Gd2Mo4Si5 (Ibam)

The starting structure is that of Sc2Cr4Si5 (Ibam), with Sc replaced by Gd, and Cr replaced by Mo.

VASP relaxed the atoms and the lattice in PBE+U, with PBE PAW potentials (Si, Mo_pv, Gd), a 520 eV cutoff, Gaussian smearing of 0.1 eV, U = 6 eV on Gd f and 5×5×5 k-points along the computed cell's own vectors. The spins are collinear and spin–orbit coupling is left out, so no moment has an orbital part. An atom's moment is the part within a sphere round it, so the atoms' moments needn't add up to the cell's. In a test, a search of spin orders like the one below ended with antiparallel spins for three in four known antiferromagnets, and with parallel ones for seven in eight ferromagnets.

Computing times, on virtual CPUs of a shared Intel Xeon server
Method | k-points | Work | Runs | Total CPU time
PBE+U (VASP) | 5×5×5 | 1 cell of 22 atoms, relaxed | 4 | 16 h
A total includes any relaxation, mostly from another method's geometry, and further runs for band edges, spin states, other properties or references, whose cells and meshes can differ.

The PBE+U formation energy is against the pure elements, each relaxed by the same method, and has no fitted corrections. In a test on known compounds, such values lay typically 0.05 eV per atom from measured enthalpies, and over 0.18 in one case of ten. It doesn't show whether the crystal is stable against other compounds.

The crystal is orthorhombic, Ibam (No. 72), with a = 8.052 Å, b = 17.103 Å, c = 5.292 Å. These and the sites are of the conventional cell, and the computed one has 22 atoms.

Element | Site | Position | Spin moment in PBE+U (μB)
Si | 4a | 0, 0, 1/4 | −0.01
Si | 8j | 0.2092, 0.2090, 0 | −0.01
Si | 8j | 0.0722, 0.4381, 0 | 0.00
Mo | 8g | 0, 0.3116, 1/4 | −0.03
Mo | 8j | 0.2548, 0.0594, 0 | −0.06
Gd | 8j | 0.3766, 0.3581, 0 | 6.91

Net spin moment of the 22-atom cell: PBE+U gives 28.44 μB
Formation energy: PBE+U gives −0.512 eV/atom
Volume: PBE+U gives 16.56 Å³ per atom

In PBE+U the state given has parallel spins, and no gap or one of under 0.1 eV. Its spins started with sizes of 7 μB on Gd. The crystal was first relaxed from a start with parallel spins, and two other patterns of signs were then tried at that geometry. The first state is the one given. The nearest other had antiparallel spins that cancel, and lay 4 meV per atom of Gd above it. So small a difference leaves the true order open. The relaxation kept the symmetry of the atoms and their starting spins. Any distortions of under 0.02 Å were then averaged out.